Relaxed structures: CoGeTe

One point defect at a time was put into CoGeTe: Co vacancy; Ge vacancy; Te-on-Ge antisite. The perfect cell has 24 atoms. Its lattice was held, and the atoms relaxed.

CoGeTe (Pbca), relaxed in r2SCAN:
{"group": "Pbca", "cell": {"a": 6.169, "b": 6.21, "c": 11.125}, "sites": [["Co", "8c", 0.0001, 0.1104, 0.1108], ["Ge", "8c", 0.1631, 0.2256, 0.9315], ["Te", "8c", 0.1183, 0.0093, 0.6754]]}

CoGeTe (Pbca), relaxed in PBEsol:
{"group": "Pbca", "cell": {"a": 6.112, "b": 6.159, "c": 10.996}, "sites": [["Co", "8c", 0.0022, 0.1073, 0.1113], ["Ge", "8c", 0.1673, 0.2263, 0.9316], ["Te", "8c", 0.1185, 0.0122, 0.6759]]}

CoGeTe (Pbca), relaxed in r2SCAN+rVV10:
{"group": "Pbca", "cell": {"a": 6.147, "b": 6.188, "c": 11.071}, "sites": [["Co", "8c", 0.0004, 0.1099, 0.111], ["Ge", "8c", 0.1634, 0.2261, 0.9313], ["Te", "8c", 0.1184, 0.0099, 0.6754]]}

A neutral Co vacancy in CoGeTe (Pbca), 24-atom cell, spin-polarized, relaxed in r2SCAN:
23
Lattice="6.169 0 0 0 6.21 0 0 0 11.1246" pbc="T T T"
Ge 3.931 1.757 0.794
Ge 5.151 4.887 0.801
Co 3.074 3.865 1.236
Te 0.723 3.086 1.89
Te 2.342 6.156 2.033
Te 3.838 3.003 3.612
Te 5.437 6.048 3.575
Co 3.119 0.649 4.342
Co 0.021 3.746 4.331
Ge 1.014 1.664 4.758
Ge 2.102 4.774 4.802
Ge 4.112 1.381 6.324
Ge 5.172 4.492 6.304
Co 0.011 2.399 6.794
Co 3.098 5.508 6.795
Te 0.747 0.044 7.493
Te 2.361 3.159 7.507
Te 3.826 0.088 9.174
Te 5.443 3.183 9.179
Co 3.07 2.458 9.904
Co 6.162 5.555 9.896
Ge 1.019 1.382 10.326
Ge 2.075 4.57 10.388

A neutral Co vacancy in CoGeTe (Pbca), 24-atom cell, spin-polarized, relaxed in PBEsol:
23
Lattice="6.112 0 0 0 6.1591 0 0 0 10.9957" pbc="T T T"
Ge 4.02 1.728 0.785
Ge 5.066 4.871 0.787
Co 3.034 3.801 1.225
Te 0.714 3.039 1.889
Te 2.292 6.098 1.989
Te 5.383 5.99 3.503
Te 3.795 2.97 3.559
Co 3.093 0.633 4.274
Co 6.111 3.707 4.278
Ge 1.028 1.655 4.707
Ge 2.048 4.738 4.747
Ge 4.097 1.37 6.242
Ge 5.097 4.463 6.235
Co 0.02 2.396 6.719
Co 3.053 5.482 6.719
Te 0.739 0.061 7.419
Te 2.336 3.149 7.437
Te 3.788 0.1 9.058
Te 5.394 3.167 9.066
Co 3.061 2.443 9.799
Co 6.091 5.515 9.777
Ge 1.039 1.354 10.249
Ge 2.031 4.518 10.261

A neutral Co vacancy in CoGeTe (Pbca), 24-atom cell, spin-polarized, relaxed in r2SCAN+rVV10:
23
Lattice="6.1469 0 0 0 6.1876 0 0 0 11.0706" pbc="T T T"
Ge 3.943 1.744 0.791
Ge 5.128 4.88 0.803
Co 3.063 3.843 1.231
Te 0.719 3.064 1.875
Te 2.327 6.13 2.015
Te 5.416 6.024 3.548
Te 3.822 2.989 3.591
Co 3.107 0.644 4.317
Co 0.017 3.729 4.307
Ge 1.013 1.656 4.732
Ge 2.09 4.754 4.776
Ge 4.097 1.378 6.294
Ge 5.152 4.479 6.275
Co 0.012 2.392 6.762
Co 3.084 5.491 6.763
Te 0.743 0.047 7.459
Te 2.351 3.15 7.472
Te 3.811 0.092 9.129
Te 5.424 3.175 9.136
Co 6.138 5.539 9.849
Co 3.062 2.451 9.858
Ge 1.015 1.381 10.296
Ge 2.066 4.554 10.335

A neutral Ge vacancy in CoGeTe (Pbca), 24-atom cell, spin-polarized, relaxed in r2SCAN:
23
Lattice="6.169 0 0 0 6.21 0 0 0 11.1246" pbc="T T T"
Ge 4.067 1.703 0.741
Ge 5.095 4.776 0.759
Co 6.118 0.658 1.223
Co 3.043 3.781 1.218
Te 0.702 3.037 1.923
Te 2.321 6.155 1.917
Te 3.8 3.03 3.603
Te 5.415 6.108 3.64
Co 3.074 0.67 4.319
Co 6.165 3.766 4.328
Ge 0.998 1.682 4.794
Ge 2.069 4.796 4.801
Ge 4.109 1.398 6.306
Ge 5.188 4.503 6.362
Co 0.023 2.412 6.797
Co 3.091 5.53 6.786
Te 0.746 0.073 7.513
Te 2.403 3.189 7.516
Te 3.772 0.108 9.167
Te 5.627 3.048 9.25
Co 3.186 2.547 9.878
Co 6.113 5.55 9.902
Ge 2.043 4.596 10.392

A neutral Ge vacancy in CoGeTe (Pbca), 24-atom cell, spin-polarized, relaxed in PBEsol:
23
Lattice="6.112 0 0 0 6.1591 0 0 0 10.9957" pbc="T T T"
Ge 4.092 1.673 0.725
Ge 5.02 4.726 0.726
Co 6.092 0.604 1.215
Co 3.001 3.711 1.201
Te 0.688 2.954 1.889
Te 2.303 6.072 1.906
Te 3.766 2.99 3.551
Te 5.384 6.049 3.567
Co 3.068 0.647 4.26
Co 6.097 3.721 4.262
Ge 1.026 1.666 4.749
Ge 2.023 4.757 4.753
Ge 4.098 1.397 6.224
Ge 5.112 4.479 6.28
Co 0.036 2.413 6.722
Co 3.043 5.512 6.72
Te 0.728 0.096 7.477
Te 2.384 3.185 7.454
Te 3.736 0.15 9.068
Te 5.551 3.081 9.122
Co 3.206 2.567 9.768
Co 6.019 5.513 9.78
Ge 1.961 4.551 10.287

A neutral Ge vacancy in CoGeTe (Pbca), 24-atom cell, spin-polarized, relaxed in r2SCAN+rVV10:
23
Lattice="6.1469 0 0 0 6.1876 0 0 0 11.0706" pbc="T T T"
Ge 4.054 1.693 0.738
Ge 5.076 4.757 0.755
Co 6.101 0.654 1.209
Co 3.031 3.764 1.213
Te 0.701 3.021 1.911
Te 2.313 6.129 1.908
Te 3.788 3.016 3.584
Te 5.396 6.084 3.617
Co 3.065 0.665 4.296
Co 6.142 3.751 4.304
Ge 0.997 1.674 4.769
Ge 2.06 4.775 4.776
Ge 4.096 1.397 6.276
Ge 5.168 4.489 6.333
Co 0.025 2.407 6.767
Co 3.079 5.513 6.755
Te 0.744 0.076 7.48
Te 2.393 3.179 7.48
Te 3.759 0.111 9.122
Te 5.607 3.035 9.213
Co 3.167 2.538 9.831
Co 6.09 5.54 9.855
Ge 2.031 4.583 10.341

A neutral Te-on-Ge antisite in CoGeTe (Pbca), 24-atom cell, spin-polarized, relaxed in r2SCAN:
24
Lattice="6.169 0 0 0 6.21 0 0 0 11.1246" pbc="T T T"
Ge 4.078 1.733 0.82
Ge 5.172 4.818 0.776
Co 6.143 0.718 1.348
Co 3.098 3.831 1.259
Te 0.749 3.113 2.044
Te 2.352 6.168 2.003
Te 3.836 3.045 3.62
Te 5.421 6.156 3.655
Co 3.083 0.693 4.342
Co 0.008 3.799 4.347
Ge 1.01 1.708 4.801
Ge 2.089 4.803 4.791
Ge 4.073 1.4 6.326
Ge 5.15 4.502 6.292
Co 6.154 2.411 6.784
Co 3.094 5.507 6.771
Te 0.742 0.028 7.397
Te 2.329 3.165 7.494
Te 3.853 0.021 9.124
Te 5.368 3.199 9.057
Co 0.022 5.429 9.818
Co 3.129 2.393 9.887
Te 0.936 1.382 10.379
Ge 2.14 4.498 10.362

A neutral Te-on-Ge antisite in CoGeTe (Pbca), 24-atom cell, spin-polarized, relaxed in PBEsol (doubtful):
24
Lattice="6.112 0 0 0 6.1591 0 0 0 10.9957" pbc="T T T"
Ge 4.069 1.699 0.812
Ge 5.111 4.763 0.76
Co 3.062 3.77 1.234
Co 6.103 0.676 1.321
Te 0.754 3.048 2.022
Te 2.326 6.085 1.985
Te 3.807 2.995 3.566
Te 5.373 6.079 3.598
Co 3.067 0.663 4.289
Co 6.11 3.749 4.299
Ge 1.027 1.685 4.74
Ge 2.049 4.754 4.738
Ge 5.069 4.467 6.222
Ge 4.058 1.393 6.255
Co 6.107 2.4 6.698
Co 3.047 5.483 6.706
Te 0.738 0.054 7.344
Te 2.288 3.165 7.429
Te 5.291 3.221 8.925
Te 3.83 0.065 9.017
Co 0.018 5.425 9.718
Co 3.108 2.387 9.778
Ge 2.096 4.477 10.239
Te 0.948 1.407 10.252

A neutral Te-on-Ge antisite in CoGeTe (Pbca), 24-atom cell, spin-polarized, relaxed in r2SCAN+rVV10:
24
Lattice="6.1469 0 0 0 6.1876 0 0 0 11.0706" pbc="T T T"
Ge 4.066 1.721 0.817
Ge 5.154 4.796 0.774
Co 6.125 0.71 1.339
Co 3.086 3.812 1.25
Te 0.75 3.094 2.034
Te 2.342 6.139 1.994
Te 3.824 3.028 3.601
Te 5.4 6.127 3.636
Co 3.073 0.687 4.321
Co 0.006 3.781 4.327
Ge 1.008 1.698 4.775
Ge 2.08 4.781 4.766
Ge 4.06 1.398 6.297
Ge 5.127 4.487 6.263
Co 3.08 5.491 6.741
Co 6.132 2.403 6.752
Te 0.739 0.031 7.364
Te 2.317 3.159 7.461
Te 5.344 3.197 9.011
Te 3.842 0.033 9.08
Co 3.119 2.389 9.839
Co 0.02 5.416 9.772
Te 0.937 1.386 10.324
Ge 2.129 4.488 10.309
